Co2AsTe (P-6m2)

The starting structure is a calculated one from the Alexandria database (agm002143745).

We optimised the atoms and lattice with plane-wave r2SCAN in our DFT code, keeping the symmetry. For comparison we relaxed it with the hybrid HSE06 (our DFT code).

Computing times, on virtual CPUs of a shared AMD EPYC server
Method | k-points | One run
r2SCAN (our DFT code) | 11×11×7 | 33 s on 1 CPU
r2SCAN (VASP) | 11×11×7 | not given
r2SCAN+rVV10 (our DFT code) | 11×11×7 | 22 s on 1 CPU
r2SCAN-L (VASP) | 11×11×7 | not given
HSE06 (our DFT code) | 9×9×6 | 42 s on 4 CPUs
RPA@r2SCAN (VASP) | n/a | not given
One run is the wall time to compute the 4-atom cell from scratch, at fixed geometry with those k-points, plus any analysis of its bands, orbitals and charges, which differs between methods. The RPA's time for a cell covers about twenty starts of its program, on the primitive cell and several k-meshes, which count as one run.

The properties listed below are for a state with no moment on Co. The plasma energy is the unscreened one, from the bands' slopes on the Fermi surface, which was sampled on a fine grid of its own, and not on the k-mesh. It is not the plasmon's energy, which is shifted by transitions between bands. Among metals that have been measured, Drude fits to optical data mostly come within 10% of such values for simple and noble metals. They are up to about 40% lower for transition metals and their compounds, and lower still for strongly correlated ones. The mean over directions is a root mean square. The product ρλ of resistivity and mean free path follows from the Fermi surface alone, which was sampled on a fine grid of its own, and not on the k-mesh. It assumes one mean free path λ for all electrons, and gives neither ρ nor λ by itself. The smaller it is, the less resistivity a thin film's or wire's surfaces add. As a guide to real films it is rough: among metals that have been measured, fits to resistivity against thickness match it for some, and are larger for most, at times tenfold. The mean over directions is a harmonic one. HSE06 tends to make a metal's bands too wide and its moments too large, so a GGA is often nearer to measurement.

The crystal is hexagonal (P-6m2). Its primitive cell in fractional coordinates:
a, b, c = 3.703, 3.703, 5.161 Å; α, β, γ = 90°, 90°, 120°
Co 0 0 0.2349
Co 0 0 0.7651
As 0.3333 0.6667 0
Te 0.6667 0.3333 0.5

Property | r2SCAN | HSE06
Formation energy (eV/atom) | −0.024 | 0.021
Volume per atom (Å³) | 15.33 | 15.23
Drude plasma energy (mean over directions), in eV | 4.52 | n/a
Resistivity times mean free path, ρλ (mean over directions), in 10⁻¹⁶ Ω m² | 10.9 | n/a

It has no band gap in r2SCAN, and the states at the Fermi level are mainly Co d. It has none in HSE06 either. Local-orbital BLYP in the program SIESTA disagrees on the volume per atom, giving 16.88 Å³. PBEsol in our DFT code disagrees on the formation energy, giving −0.183 eV/atom.

At 0 K, PBEsol in our DFT code finds no imaginary vibration in a supercell of 128 atoms. The RPA's numerical error is about 5 meV per atom in a crystal with a clear gap and 15 in one without, or at times three times that, so it doesn't resolve smaller differences. Its formation energies count from magnetic elements whose own energies can be 0.1 to 0.2 eV per atom off. In RPA@r2SCAN (VASP), at the r2SCAN geometry, this crystal's formation energy from the elements is −0.101 eV/atom.